Relaxed structures: Ta2WMo

In Ta2WMo, every Mo atom was replaced by Ti, Nb or Ru. Each began in the structure of Ta2WMo, and the atoms and the lattice relaxed within its symmetry.

Ta2WMo (F-43m), relaxed in LDA (ABINIT):
{"group": "F-43m", "cell": {"a": 6.348}, "sites": [["Mo", "4d", 0.25, 0.25, 0.75], ["Ta", "4a", 0, 0, 0], ["Ta", "4c", 0.25, 0.25, 0.25], ["W", "4b", 0, 0, 0.5]]}

Ta2WMo (F-43m), relaxed in TPSS (VASP):
{"group": "F-43m", "cell": {"a": 6.434}, "sites": [["Mo", "4d", 0.25, 0.25, 0.75], ["Ta", "4a", 0, 0, 0], ["Ta", "4c", 0.25, 0.25, 0.25], ["W", "4b", 0, 0, 0.5]]}

Ta2WMo (F-43m), relaxed in TM (VASP):
{"group": "F-43m", "cell": {"a": 6.433}, "sites": [["Mo", "4d", 0.25, 0.25, 0.75], ["Ta", "4a", 0, 0, 0], ["Ta", "4c", 0.25, 0.25, 0.25], ["W", "4b", 0, 0, 0.5]]}

Ta2WMo (F-43m), relaxed in AM05 (SIESTA):
{"group": "F-43m", "cell": {"a": 6.399}, "sites": [["Mo", "4d", 0.25, 0.25, 0.75], ["Ta", "4a", 0, 0, 0], ["Ta", "4c", 0.25, 0.25, 0.25], ["W", "4b", 0, 0, 0.5]]}

Ta2WTi (F-43m), relaxed in PBEsol (VASP):
{"group": "F-43m", "cell": {"a": 6.435}, "sites": [["Ta", "4a", 0, 0, 0], ["Ta", "4c", 0.25, 0.25, 0.25], ["Ti", "4d", 0.25, 0.25, 0.75], ["W", "4b", 0, 0, 0.5]]}

Ta2WTi (F-43m), relaxed in LDA (ABINIT):
{"group": "F-43m", "cell": {"a": 6.367}, "sites": [["Ta", "4a", 0, 0, 0], ["Ta", "4c", 0.25, 0.25, 0.25], ["Ti", "4d", 0.25, 0.25, 0.75], ["W", "4b", 0, 0, 0.5]]}

Ta2WTi (F-43m), relaxed in TPSS (VASP):
{"group": "F-43m", "cell": {"a": 6.463}, "sites": [["Ta", "4a", 0, 0, 0], ["Ta", "4c", 0.25, 0.25, 0.25], ["Ti", "4d", 0.25, 0.25, 0.75], ["W", "4b", 0, 0, 0.5]]}

Ta2WTi (F-43m), relaxed in TM (VASP):
{"group": "F-43m", "cell": {"a": 6.469}, "sites": [["Ta", "4a", 0, 0, 0], ["Ta", "4c", 0.25, 0.25, 0.25], ["Ti", "4d", 0.25, 0.25, 0.75], ["W", "4b", 0, 0, 0.5]]}

Ta2WNb (F-43m), relaxed in PBEsol (VASP):
{"group": "F-43m", "cell": {"a": 6.479}, "sites": [["Nb", "4d", 0.25, 0.25, 0.75], ["Ta", "4a", 0, 0, 0], ["Ta", "4c", 0.25, 0.25, 0.25], ["W", "4b", 0, 0, 0.5]]}

Ta2WNb (F-43m), relaxed in LDA (ABINIT):
{"group": "F-43m", "cell": {"a": 6.421}, "sites": [["Nb", "4d", 0.25, 0.25, 0.75], ["Ta", "4a", 0, 0, 0], ["Ta", "4c", 0.25, 0.25, 0.25], ["W", "4b", 0, 0, 0.5]]}

Ta2WNb (F-43m), relaxed in TPSS (VASP):
{"group": "F-43m", "cell": {"a": 6.519}, "sites": [["Nb", "4d", 0.25, 0.25, 0.75], ["Ta", "4a", 0, 0, 0], ["Ta", "4c", 0.25, 0.25, 0.25], ["W", "4b", 0, 0, 0.5]]}

Ta2WNb (F-43m), relaxed in TM (VASP):
{"group": "F-43m", "cell": {"a": 6.511}, "sites": [["Nb", "4d", 0.25, 0.25, 0.75], ["Ta", "4a", 0, 0, 0], ["Ta", "4c", 0.25, 0.25, 0.25], ["W", "4b", 0, 0, 0.5]]}

Ta2WRu (F-43m), relaxed in PBEsol (VASP):
{"group": "F-43m", "cell": {"a": 6.338}, "sites": [["Ru", "4d", 0.25, 0.25, 0.75], ["Ta", "4a", 0, 0, 0], ["Ta", "4c", 0.25, 0.25, 0.25], ["W", "4b", 0, 0, 0.5]]}

Ta2WRu (F-43m), relaxed in LDA (ABINIT):
{"group": "F-43m", "cell": {"a": 6.282}, "sites": [["Ru", "4d", 0.25, 0.25, 0.75], ["Ta", "4a", 0, 0, 0], ["Ta", "4c", 0.25, 0.25, 0.25], ["W", "4b", 0, 0, 0.5]]}

Ta2WRu (F-43m), relaxed in TPSS (VASP):
{"group": "F-43m", "cell": {"a": 6.364}, "sites": [["Ru", "4d", 0.25, 0.25, 0.75], ["Ta", "4a", 0, 0, 0], ["Ta", "4c", 0.25, 0.25, 0.25], ["W", "4b", 0, 0, 0.5]]}

Ta2WRu (F-43m), relaxed in TM (VASP):
{"group": "F-43m", "cell": {"a": 6.364}, "sites": [["Ru", "4d", 0.25, 0.25, 0.75], ["Ta", "4a", 0, 0, 0], ["Ta", "4c", 0.25, 0.25, 0.25], ["W", "4b", 0, 0, 0.5]]}

Ta2WRu (F-43m), relaxed in HSE06 (VASP):
{"group": "F-43m", "cell": {"a": 6.35}, "sites": [["Ru", "4d", 0.25, 0.25, 0.75], ["Ta", "4a", 0, 0, 0], ["Ta", "4c", 0.25, 0.25, 0.25], ["W", "4b", 0, 0, 0.5]]}

Ta2WRu (F-43m), relaxed in AM05 (SIESTA):
{"group": "F-43m", "cell": {"a": 6.334}, "sites": [["Ru", "4d", 0.25, 0.25, 0.75], ["Ta", "4a", 0, 0, 0], ["Ta", "4c", 0.25, 0.25, 0.25], ["W", "4b", 0, 0, 0.5]]}

Ta2WNb (F-43m), held on the lattice of Ta2WMo, relaxed in r2SCAN (VASP):
{"group": "F-43m", "cell": {"a": 6.449}, "sites": [["Nb", "4d", 0.25, 0.25, 0.75], ["Ta", "4a", 0, 0, 0], ["Ta", "4c", 0.25, 0.25, 0.25], ["W", "4b", 0, 0, 0.5]]}

Ta2WNb (F-43m), held on the lattice of Ta2WMo, relaxed in PBEsol (VASP):
{"group": "F-43m", "cell": {"a": 6.405}, "sites": [["Nb", "4d", 0.25, 0.25, 0.75], ["Ta", "4a", 0, 0, 0], ["Ta", "4c", 0.25, 0.25, 0.25], ["W", "4b", 0, 0, 0.5]]}

Ta2WNb (F-43m), held on the lattice of Ta2WMo, relaxed in LDA (ABINIT):
{"group": "F-43m", "cell": {"a": 6.348}, "sites": [["Nb", "4d", 0.25, 0.25, 0.75], ["Ta", "4a", 0, 0, 0], ["Ta", "4c", 0.25, 0.25, 0.25], ["W", "4b", 0, 0, 0.5]]}

Ta2WNb (F-43m), held on the lattice of Ta2WMo, relaxed in TPSS (VASP):
{"group": "F-43m", "cell": {"a": 6.434}, "sites": [["Nb", "4d", 0.25, 0.25, 0.75], ["Ta", "4a", 0, 0, 0], ["Ta", "4c", 0.25, 0.25, 0.25], ["W", "4b", 0, 0, 0.5]]}

Ta2WNb (F-43m), held on the lattice of Ta2WMo, relaxed in TM (VASP):
{"group": "F-43m", "cell": {"a": 6.433}, "sites": [["Nb", "4d", 0.25, 0.25, 0.75], ["Ta", "4a", 0, 0, 0], ["Ta", "4c", 0.25, 0.25, 0.25], ["W", "4b", 0, 0, 0.5]]}
